Relaxed structures: Pb6SSe3Te2

In Pb6SSe3Te2, one Pb atom in 12 (site 2 of 6) was replaced by In or Sn. All runs used one cell of 24 atoms, in which the atoms and the lattice relaxed.

Pb6SSe3Te2 (Pmm2), relaxed in GAM (VASP):
{"group": "Pmm2", "cell": {"a": 4.53, "b": 6.475, "c": 14.389}, "sites": [["Pb", "1a", 0, 0, 0.3159], ["Pb", "1a", 0, 0, 0.664], ["Pb", "1a", 0, 0, 0.983], ["Pb", "1d", 0.5, 0.5, 0.1688], ["Pb", "1d", 0.5, 0.5, 0.4712], ["Pb", "1d", 0.5, 0.5, 0.8123], ["S", "1b", 0, 0.5, 0.3469], ["Se", "1b", 0, 0.5, 0.6785], ["Se", "1c", 0.5, 0, 0.1823], ["Se", "1c", 0.5, 0, 0.8465], ["Te", "1b", 0, 0.5, 0.0177], ["Te", "1c", 0.5, 0, 0.5127]]}

Pb6SSe3Te2 (Pmm2), relaxed in r2SCAN+rVV10+SOC (our DFT code):
{"group": "Pmm2", "cell": {"a": 4.384, "b": 6.237, "c": 13.187}, "sites": [["Pb", "1b", 0, 0.5, 0.1801], ["Pb", "1b", 0, 0.5, 0.4886], ["Pb", "1b", 0, 0.5, 0.8197], ["Pb", "1c", 0.5, 0, 0.3229], ["Pb", "1c", 0.5, 0, 0.6762], ["Pb", "1c", 0.5, 0, 0.9991], ["S", "1d", 0.5, 0.5, 0.3385], ["Se", "1a", 0, 0, 0.1663], ["Se", "1a", 0, 0, 0.8386], ["Se", "1d", 0.5, 0.5, 0.6631], ["Te", "1a", 0, 0, 0.5017], ["Te", "1d", 0.5, 0.5, 0.0051]]}

Pb6SSe3Te2 (Pmm2), relaxed in HSE06 (our DFT code):
{"group": "Pmm2", "cell": {"a": 4.41, "b": 6.287, "c": 13.278}, "sites": [["Pb", "1a", 0, 0, 0.3234], ["Pb", "1a", 0, 0, 0.6762], ["Pb", "1a", 0, 0, 0.9995], ["Pb", "1d", 0.5, 0.5, 0.1802], ["Pb", "1d", 0.5, 0.5, 0.4893], ["Pb", "1d", 0.5, 0.5, 0.8206], ["S", "1b", 0, 0.5, 0.3375], ["Se", "1b", 0, 0.5, 0.6632], ["Se", "1c", 0.5, 0, 0.1664], ["Se", "1c", 0.5, 0, 0.8377], ["Te", "1b", 0, 0.5, 0.0046], ["Te", "1c", 0.5, 0, 0.5012]]}

Pb6SSe3Te2 (Pmm2), relaxed in optB88-vdW (CP2K):
{"group": "Pmm2", "cell": {"a": 4.495, "b": 6.403, "c": 13.536}, "sites": [["Pb", "1a", 0, 0, 0.3231], ["Pb", "1a", 0, 0, 0.6759], ["Pb", "1a", 0, 0, 0.999], ["Pb", "1d", 0.5, 0.5, 0.1799], ["Pb", "1d", 0.5, 0.5, 0.4888], ["Pb", "1d", 0.5, 0.5, 0.8203], ["S", "1b", 0, 0.5, 0.3379], ["Se", "1b", 0, 0.5, 0.6635], ["Se", "1c", 0.5, 0, 0.1668], ["Se", "1c", 0.5, 0, 0.8381], ["Te", "1b", 0, 0.5, 0.0051], ["Te", "1c", 0.5, 0, 0.5018]]}

In substituting for Pb (site 2 of 6) in Pb6SSe3Te2 (Pmm2), 1 in 12, relaxed in r2SCAN (our DFT code):
24
Lattice="-4.4067 -6.277 0 -4.4067 6.277 0 -4.4067 0 -13.2348" pbc="T T T"
Pb -8.813 0 -13.227
Pb -4.407 0 -13.227
Te -8.772 -3.139 -13.148
Te -8.855 3.139 -13.148
Se -6.61 -0.053 -11.047
Se -11.017 0.053 -11.047
Pb -6.61 3.139 -10.847
In -6.61 -3.139 -10.743
Pb -8.813 0 -8.975
Pb -4.407 0 -8.975
S -8.664 -3.139 -8.895
S -8.963 3.139 -8.895
Pb -6.61 -3.139 -6.762
Te -6.61 0.006 -6.623
Pb -6.61 3.139 -6.636
Te -6.61 6.271 -6.623
Se -4.375 -3.139 -4.503
Se -4.438 3.139 -4.503
Pb -8.813 0 -4.285
Pb -4.407 0 -4.285
Pb -6.61 3.139 -2.361
Pb -6.61 -3.139 -2.218
Se -6.61 -0.006 -2.156
Se -2.203 0.006 -2.156

In substituting for Pb (site 2 of 6) in Pb6SSe3Te2 (Pmm2), 1 in 12, relaxed in PBEsol (our DFT code):
24
Lattice="-4.3466 -6.1934 0 -4.3466 6.1934 0 -4.3466 0 -13.0677" pbc="T T T"
Pb -8.693 0 -13.057
Pb -4.347 0 -13.057
Te -8.638 -3.097 -12.98
Te -8.749 3.097 -12.98
Se -6.52 -0.056 -10.909
Se -10.866 0.056 -10.909
Pb -6.52 3.097 -10.71
In -6.52 -3.097 -10.63
Pb -8.693 0 -8.85
Pb -4.347 0 -8.85
S -8.595 -3.097 -8.754
S -8.792 3.097 -8.754
Pb -6.52 -3.097 -6.652
Pb -6.52 3.097 -6.647
Te -6.52 0.008 -6.528
Te -6.52 6.185 -6.528
Se -4.339 -3.097 -4.452
Se -4.354 3.097 -4.452
Pb -8.693 0 -4.223
Pb -4.347 0 -4.223
Pb -6.52 3.097 -2.335
Pb -6.52 -3.097 -2.233
Se -6.52 -0.006 -2.118
Se -2.173 0.006 -2.118

In substituting for Pb (site 2 of 6) in Pb6SSe3Te2 (Pmm2), 1 in 12, relaxed in GAM (VASP):
24
Lattice="-4.5342 -6.4392 0 -4.5342 6.4392 0 -4.5342 0 -14.4292" pbc="T T T"
Te -9.106 -3.22 -14.137
Te -9.031 3.22 -14.137
In -6.801 -3.22 -12.148
Pb -6.801 3.22 -11.922
Se -6.801 -0.068 -11.791
Se -11.335 0.068 -11.791
Pb -9.068 0 -9.871
Pb -4.534 0 -9.871
S -9.098 -3.22 -9.438
S -9.038 3.22 -9.438
Pb -6.801 -3.22 -7.698
Pb -6.801 3.22 -7.627
Te -6.801 -0.008 -7.021
Te -2.267 0.008 -7.021
Pb -9.068 0 -4.844
Pb -4.534 0 -4.844
Se -4.527 -3.22 -4.617
Se -4.542 3.22 -4.617
Pb -6.801 -3.22 -2.692
Pb -6.801 3.22 -2.703
Se -6.801 0.002 -2.209
Se -2.267 -0.002 -2.209
Pb -9.068 0 -0.251
Pb -4.534 0 -0.251

In substituting for Pb (site 2 of 6) in Pb6SSe3Te2 (Pmm2), 1 in 12, relaxed in r2SCAN+rVV10+SOC (our DFT code):
24
Lattice="-4.3694 -6.2218 0 -4.3694 6.2218 0 -4.3694 0 -13.1281" pbc="T T T"
Pb -8.739 0 -13.121
Pb -4.369 0 -13.121
Te -8.687 -3.111 -13.006
Te -8.791 3.111 -13.006
Se -6.554 -0.104 -10.984
Se -10.924 0.104 -10.984
In -6.554 -3.111 -10.673
Pb -6.554 3.111 -10.697
S -8.542 -3.111 -8.89
Pb -8.739 0 -8.903
Pb -4.369 0 -8.903
S -8.935 3.111 -8.89
Pb -6.554 -3.111 -6.676
Te -10.924 -0.007 -6.587
Te -6.554 0.007 -6.587
Pb -6.554 3.111 -6.524
Se -4.346 -3.111 -4.471
Se -4.393 3.111 -4.471
Pb -8.739 0 -4.246
Pb -4.369 0 -4.246
Pb -6.554 3.111 -2.297
Pb -6.554 -3.111 -2.203
Se -6.554 -0.006 -2.154
Se -2.185 0.006 -2.154

In substituting for Pb (site 2 of 6) in Pb6SSe3Te2 (Pmm2), 1 in 12, relaxed in HSE06 (our DFT code):
24
Lattice="-4.3995 -6.2694 0 -4.3995 6.2694 0 -4.3995 0 -13.2253" pbc="T T T"
Pb -8.799 0 -13.216
Pb -4.399 0 -13.216
Te -8.76 -3.135 -13.135
Te -8.838 3.135 -13.135
Se -6.599 -0.052 -11.043
Se -10.999 0.052 -11.043
Pb -6.599 3.135 -10.845
In -6.599 -3.135 -10.73
Pb -8.799 0 -8.968
Pb -4.399 0 -8.968
S -8.643 -3.135 -8.898
S -8.955 3.135 -8.898
Pb -6.599 -3.135 -6.763
Te -6.599 0.005 -6.621
Pb -6.599 3.135 -6.612
Te -6.599 6.265 -6.621
Se -4.362 -3.135 -4.498
Se -4.437 3.135 -4.498
Pb -8.799 0 -4.283
Pb -4.399 0 -4.283
Pb -6.599 3.135 -2.357
Pb -6.599 -3.135 -2.208
Se -6.599 -0.005 -2.158
Se -2.2 0.005 -2.158

In substituting for Pb (site 2 of 6) in Pb6SSe3Te2 (Pmm2), 1 in 12, relaxed in optB88-vdW (CP2K):
24
Lattice="-4.4774 -6.3858 0 -4.4774 6.3858 0 -4.4774 0 -13.4769" pbc="T T T"
Te -8.905 -3.193 -13.379
Te -9.005 3.193 -13.379
Se -11.194 0.043 -11.236
Se -6.716 -0.043 -11.236
Pb -6.716 3.193 -11.068
In -6.716 -3.193 -10.965
Pb -8.955 0 -9.136
Pb -4.477 0 -9.136
S -8.856 -3.193 -9.009
S -9.053 3.193 -9.009
Pb -6.716 -3.193 -6.887
Pb -6.716 3.193 -6.86
Te -6.716 0.009 -6.728
Te -6.716 6.377 -6.728
Se -4.464 -3.193 -4.567
Se -4.491 3.193 -4.567
Pb -8.955 0 -4.366
Pb -4.477 0 -4.366
Pb -6.716 3.193 -2.428
Pb -6.716 -3.193 -2.306
Se -6.716 -0.006 -2.185
Se -2.239 0.006 -2.185
Pb -4.477 0 0.001
Pb 0 0 0.001

Sn substituting for Pb (site 2 of 6) in Pb6SSe3Te2 (Pmm2), 1 in 12, relaxed in r2SCAN (our DFT code):
24
Lattice="-4.4096 -6.2802 0 -4.4096 6.2802 0 -4.4096 0 -13.3192" pbc="T T T"
Te -8.784 -3.14 -13.183
Te -8.855 3.14 -13.183
Se -11.024 0.036 -11.084
Se -6.614 -0.036 -11.084
Sn -6.614 -3.14 -11.004
Pb -6.614 3.14 -10.93
Pb -8.819 0 -9.031
Pb -4.41 0 -9.031
S -8.828 -3.14 -8.804
S -8.811 3.14 -8.804
Pb -6.614 -3.14 -6.886
Pb -6.614 3.14 -6.871
Te -6.614 0 -6.619
Te -2.205 0 -6.619
Se -4.423 -3.14 -4.441
Se -4.396 3.14 -4.441
Pb -8.819 0 -4.327
Pb -4.41 0 -4.327
Pb -6.614 -3.14 -2.418
Pb -6.614 3.14 -2.422
Se -6.614 -0.003 -2.135
Se -2.205 0.003 -2.135
Pb -8.819 0 -0.026
Pb -4.41 0 -0.026

Sn substituting for Pb (site 2 of 6) in Pb6SSe3Te2 (Pmm2), 1 in 12, relaxed in PBEsol (our DFT code):
24
Lattice="-4.3561 -6.2018 0 -4.3561 6.2018 0 -4.3561 0 -13.0856" pbc="T T T"
Pb -8.712 0 -13.075
Pb -4.356 0 -13.075
Te -8.691 -3.101 -13.019
Te -8.734 3.101 -13.019
Se -10.89 0.038 -10.93
Se -6.534 -0.038 -10.93
Sn -6.534 -3.101 -10.671
Pb -6.534 3.101 -10.701
Pb -8.712 0 -8.857
Pb -4.356 0 -8.857
S -8.662 -3.101 -8.734
S -8.763 3.101 -8.734
Pb -6.534 -3.101 -6.652
Pb -6.534 3.101 -6.646
Te -6.534 0.003 -6.541
Te -6.534 6.199 -6.541
Se -4.348 -3.101 -4.452
Se -4.364 3.101 -4.452
Pb -8.712 0 -4.228
Pb -4.356 0 -4.228
Pb -6.534 -3.101 -2.281
Pb -6.534 3.101 -2.323
Se -6.534 -0.002 -2.127
Se -2.178 0.002 -2.127

Sn substituting for Pb (site 2 of 6) in Pb6SSe3Te2 (Pmm2), 1 in 12, relaxed in GAM (VASP):
24
Lattice="-4.519 -6.4659 0 -4.519 6.4659 0 -4.519 0 -14.4382" pbc="T T T"
Te -9.008 -3.233 -14.138
Te -9.068 3.233 -14.138
Sn -6.779 -3.233 -12.099
Pb -6.779 3.233 -11.937
Se -11.298 0.018 -11.819
Se -6.779 -0.018 -11.819
Pb -9.038 0 -9.894
Pb -4.519 0 -9.894
S -9.088 -3.233 -9.43
S -8.988 3.233 -9.43
Pb -6.779 -3.233 -7.701
Pb -6.779 3.233 -7.616
Te -6.779 -0.014 -7.033
Te -2.26 0.014 -7.033
Pb -9.038 0 -4.858
Pb -4.519 0 -4.858
Se -4.524 -3.233 -4.623
Se -4.514 3.233 -4.623
Pb -6.779 -3.233 -2.711
Pb -6.779 3.233 -2.704
Se -6.779 -0.004 -2.206
Se -2.26 0.004 -2.206
Pb -9.038 0 -0.244
Pb -4.519 0 -0.244

Sn substituting for Pb (site 2 of 6) in Pb6SSe3Te2 (Pmm2), 1 in 12, relaxed in r2SCAN+rVV10+SOC (our DFT code):
24
Lattice="-4.3737 -6.2261 0 -4.3737 6.2261 0 -4.3737 0 -13.213" pbc="T T T"
Te -8.711 -3.113 -13.076
Te -8.784 3.113 -13.076
Se -10.934 0.045 -10.989
Se -6.561 -0.045 -10.989
Sn -6.561 -3.113 -10.864
Pb -6.561 3.113 -10.865
Pb -8.747 0 -8.967
Pb -4.374 0 -8.967
S -8.722 -3.113 -8.745
S -8.773 3.113 -8.745
Pb -6.561 -3.113 -6.811
Pb -6.561 3.113 -6.828
Te -6.561 0.003 -6.558
Te -2.187 -0.003 -6.558
Se -4.379 -3.113 -4.416
Se -4.369 3.113 -4.416
Pb -8.747 0 -4.297
Pb -4.374 0 -4.297
Pb -6.561 -3.113 -2.391
Pb -6.561 3.113 -2.41
Se -6.561 -0.003 -2.107
Se -2.187 0.003 -2.107
Pb -8.747 0 -0.038
Pb -4.374 0 -0.038

Sn substituting for Pb (site 2 of 6) in Pb6SSe3Te2 (Pmm2), 1 in 12, relaxed in HSE06 (our DFT code):
24
Lattice="-4.4007 -6.2747 0 -4.4007 6.2747 0 -4.4007 0 -13.3195" pbc="T T T"
Te -8.763 -3.137 -13.18
Te -8.839 3.137 -13.18
Se -11.002 0.033 -11.079
Se -6.601 -0.033 -11.079
Sn -6.601 -3.137 -11.014
Pb -6.601 3.137 -10.936
Pb -8.801 0 -9.032
Pb -4.401 0 -9.032
S -8.816 -3.137 -8.799
S -8.787 3.137 -8.799
Pb -6.601 -3.137 -6.891
Pb -6.601 3.137 -6.883
Te -6.601 -0.001 -6.615
Te -2.2 0.001 -6.615
Se -4.417 -3.137 -4.432
Se -4.385 3.137 -4.432
Pb -8.801 0 -4.331
Pb -4.401 0 -4.331
Pb -6.601 -3.137 -2.424
Pb -6.601 3.137 -2.424
Se -6.601 -0.002 -2.132
Se -2.2 0.002 -2.132
Pb -8.801 0 -0.03
Pb -4.401 0 -0.03

Sn substituting for Pb (site 2 of 6) in Pb6SSe3Te2 (Pmm2), 1 in 12, relaxed in optB88-vdW (CP2K):
24
Lattice="-4.4849 -6.3919 0 -4.4849 6.3919 0 -4.4849 0 -13.572" pbc="T T T"
Te -8.939 -3.196 -13.434
Te -9.001 3.196 -13.434
Se -11.212 0.029 -11.285
Se -6.727 -0.029 -11.285
Sn -6.727 -3.196 -11.199
Pb -6.727 3.196 -11.151
Pb -8.97 0 -9.21
Pb -4.485 0 -9.21
S -8.974 -3.196 -8.97
S -8.966 3.196 -8.97
Pb -6.727 -3.196 -7.011
Pb -6.727 3.196 -7.001
Te -6.727 0 -6.734
Te -2.242 0 -6.734
Se -4.496 -3.196 -4.525
Se -4.474 3.196 -4.525
Pb -8.97 0 -4.419
Pb -4.485 0 -4.419
Pb -6.727 -3.196 -2.463
Pb -6.727 3.196 -2.47
Se -6.727 -0.003 -2.17
Se -2.242 0.003 -2.17
Pb -8.97 0 -0.038
Pb -4.485 0 -0.038
